Fe2TiO4 (I41/amd)

The starting structure is Crystallography Open Database 9005222.

Method
VASP relaxed the atoms and the lattice in PBE+U, with PBE PAW potentials (O, Ti_pv, Fe_pv), a 520 eV cutoff, Gaussian smearing of 0.05 eV, U = 5.3 eV on Fe d and 5×5×5 k-points along the computed cell's own vectors. r2SCAN was run once at that geometry, with no U, from the same starting spins. The spins are collinear and spin–orbit coupling is left out, so no moment has an orbital part. An atom's moment is the part within a sphere round it, so the atoms' moments needn't add up to the cell's. In a test, such moments on V to Ni lay typically 0.2 to 0.4 μB from measured ordered moments. In a test, a search of spin orders like the one below ended with antiparallel spins for three in four known antiferromagnets, and with parallel ones for seven in eight ferromagnets.

Computing times, on virtual CPUs of a shared Intel Xeon server
Method | k-points | Work | Runs | Total CPU time
PBE+U (VASP) | 5×5×5 | 1 cell of 14 atoms, relaxed | 9 | 6.5 h
r2SCAN (VASP) | 5×5×5 | 1 cell of 14 atoms, fixed geometry | 1 | 2.6 h
A total includes any relaxation, mostly from another method's geometry, and further runs for band edges, spin states, other properties or references, whose cells and meshes can differ.

The PBE+U formation energy is against the pure elements, each relaxed by the same method but with no U on Fe. It includes the fitted corrections of Wang et al. (2021) that the Materials Project uses: −0.687 eV for each O and −2.256 eV for each Fe. In a test on known compounds, such values lay typically 0.05 eV per atom from measured enthalpies, and over 0.18 in one case of ten. It doesn't show whether the crystal is stable against other compounds.

Structure
The crystal is tetragonal (I41/amd). Its 14-atom cell in extended XYZ format, in Å:
14
Lattice="0 4.3505 4.3505 4.2498 0 4.3505 4.2498 4.3505 0" pbc="T T T"
O 3.195 3.245 3.245
O 7.429 5.42 5.42
O 5.304 5.456 3.245
O 5.32 7.632 5.42
O 3.195 5.456 5.456
O 7.429 7.632 7.632
O 5.304 3.245 5.456
O 5.32 5.42 7.632
Ti 2.125 2.175 2.175
Ti 0 0 0
Fe 5.312 5.438 5.438
Fe 5.312 3.263 3.263
Fe 3.187 3.263 5.438
Fe 3.187 5.438 3.263

Spin moments in μB, in the same order of atoms:
PBE+U: −0.01 −0.01 0.01 0.01 −0.01 −0.01 0.01 0.01 0.00 0.00 3.73 3.73 −3.73 −3.73
r2SCAN: −0.02 −0.02 0.02 0.02 −0.02 −0.02 0.02 0.02 0.00 0.00 3.61 3.61 −3.61 −3.61

Results
Property | Method and value
Net spin moment of the 14-atom cell | PBE+U gives 0.00 μB, r2SCAN gives 0.00 μB
Formation energy | PBE+U gives −2.390 eV/atom
Volume | PBE+U gives 11.49 Å³ per atom

In PBE+U the state given has antiparallel spins that cancel, and a gap at the computed k-points. Its spins started with sizes of 5 μB on Fe. The crystal was first relaxed from a start with parallel spins, and two other patterns of signs were then tried at that geometry. The lower lay 9 meV per atom of Fe below the first state, so it was relaxed in its turn and is the one given. The first had parallel spins, with a net moment of 16.00 μB for this cell. So small a difference leaves the true order open. The relaxation kept the symmetry of the atoms and their starting spins. Any distortions of under 0.02 Å were then averaged out. The crystal started in the space group Fd-3m and ended in I41/amd. That change may belong to this one state at 0 K, and need not be seen in a sample.